Ti2Fe2Ir2SnAl (P-4m2)

This crystal was modelled from Ti2Fe2Ir2InAl (P-4m2) by replacing In by Sn.

The geometry is from PBEsol (our DFT code, 420 eV cutoff) under symmetry constraints. Values from the machine-learned potential PET-OMat-S, r2SCAN (our DFT code) and OFR2 (VASP) follow a separate relaxation.

Computing times, on virtual CPUs of a shared AMD EPYC server
Method | k-points | One run
PBEsol (our DFT code) | 9×9×6 | 2 min on 1 CPU
r2SCAN (our DFT code) | 9×9×6 | 1.9 min on 1 CPU
OFR2 (VASP) | 9×9×6 | not given
PET-OMat-S | n/a | under 1 s on 1 CPU
PBEsol+DMFT (w2dynamics) | 10×10×6 | not given
One run is the wall time to compute the 8-atom cell from scratch, at fixed geometry with those k-points, plus any analysis of its bands, orbitals and charges, which differs between methods. DMFT's k-points and times are for primitive cells, which can have fewer atoms, and one run covers its bands and all the iterations of its loop.

OFR2 is an orbital-free form of r2SCAN, made for metals, which takes the density's Laplacian in place of the kinetic energy density. The density of states is a broadened average over interpolated bands, and can be 20% or more from the value at the Fermi level itself. The spins were started parallel, and another order may lie lower.

The crystal is tetragonal (P-4m2). Its primitive cell in POSCAR format:
Ti2Fe2Ir2SnAl
1.0
4.2075 0 0
0 4.2075 0
0 0 6.2522
Al Ti Fe Sn Ir
1 2 2 1 2
Direct
0 0 0.5
0 0 0
0.5 0.5 0.5
0 0.5 0.2586
0.5 0 0.7414
0.5 0.5 0
0 0.5 0.736
0.5 0 0.264

Formation energy (eV/atom): PBEsol gives −0.606, PET-OMat-S gives −0.601, r2SCAN gives −0.563, OFR2 gives −0.612
Spin moment per atom (μB): PBEsol gives 0.13, r2SCAN gives 0.13, OFR2 gives 0.13
Volume per atom (Å³): PBEsol gives 13.84, PET-OMat-S gives 14.26, r2SCAN gives 14.12, OFR2 gives 13.91
Bulk modulus (GPa): PBEsol gives 221, PET-OMat-S gives 198, r2SCAN gives 195
Density of states at E_F (states/eV per atom): PBEsol gives 0.39, r2SCAN gives 0.35, OFR2 gives 0.31
Shear modulus (GPa): PBEsol gives 80, PET-OMat-S gives 80, r2SCAN gives 58
Debye temperature from elasticity (K): PBEsol gives 375, PET-OMat-S gives 375, r2SCAN gives 322
Highest phonon at Γ (cm⁻¹): PBEsol gives 346, PET-OMat-S gives 367, r2SCAN gives 331

It has no band gap in PBEsol. Dynamical mean-field theory (PBEsol+DMFT in w2dynamics; U = 6.6 eV and J = 0.82 eV on Fe d; U = 3.7 eV and J = 0.57 eV on Ti d) describes the paramagnet at 600 K. Such results depend on U and J. The paramagnet is a metal whose quasiparticles are damped, so its mass enhancement is rough. It has a mass enhancement of 2.0 and no large unscreened d moment.

At 0 K, PBEsol finds no imaginary vibration at the zone centre.